Computed properties of W2Nb3Ni (Pmmm)

W2Nb3Ni was derived from W2Mo3Ni (Pmmm; itself made from Mo by substitution) by replacing Mo by Nb.

r2SCAN: meta-GGA DFT (our DFT code), gave the structure
HSE06: hybrid DFT (our DFT code), relaxed for itself
PBEsol: plane-wave DFT (our DFT code), relaxed for itself
PET-OMat-S: machine-learned potential, relaxed for itself

Computing times, on virtual CPUs of a shared AMD EPYC server
Method | k-points | One run
r2SCAN (our DFT code) | 14×9×5 | 62 s on 1 CPU
r2SCAN (VASP) | 14×9×5 | not given
PBEsol (our DFT code) | 14×9×5 | 43 s on 1 CPU
r2SCAN-L (VASP) | 14×9×5 | not given
HSE06 (our DFT code) | 11×7×4 | 50 s on 4 CPUs
PET-OMat-S | n/a | under 1 s on 1 CPU
One run is the wall time to compute the 6-atom cell from scratch, at fixed geometry with those k-points, plus any analysis of its bands, orbitals and charges, which differs between methods.

A machine-learned potential finds that this structure, once disturbed, distorts and gains at least 180 meV per atom. The properties listed below are for a state with no moment on Ni. HSE06 tends to make a metal's bands too wide and its moments too large, so a GGA is often nearer to measurement. The density of states is a broadened average over interpolated bands, and can be 20% or more from the value at the Fermi level itself.

Property | Method and value
Formation energy (eV/atom) | r2SCAN gives 0.313, HSE06 gives 0.369, PBEsol gives 0.275, PET-OMat-S gives 0.273
Volume per atom (Å³) | r2SCAN gives 16.33, HSE06 gives 16.20, PBEsol gives 16.00, PET-OMat-S gives 16.71
Density of states at E_F (states/eV per atom) | r2SCAN gives 0.82, HSE06 gives 0.74, PBEsol gives 0.84
Highest phonon at Γ (cm⁻¹) | PBEsol gives 223, PET-OMat-S gives 215

It has no band gap in r2SCAN, and the states at the Fermi level are mainly Nb d and W d. It has none in HSE06 either. r2SCAN+rVV10 in our DFT code has no result, as it relaxes the crystal to another structure.

At 0 K, PBEsol finds it unstable, with imaginary vibration at the zone centre (down to 46i cm⁻¹). In r2SCAN it is unstable against its elements.

The crystal is orthorhombic (Pmmm). Its primitive cell in fractional coordinates:
a, b, c = 2.637, 4.079, 9.11 Å; α, β, γ = 90°, 90°, 90°
Ni 0.5 0.5 0
Nb 0.5 0.5 0.3151
Nb 0 0 0.5
Nb 0.5 0.5 0.6849
W 0 0 0.8567
W 0 0 0.1433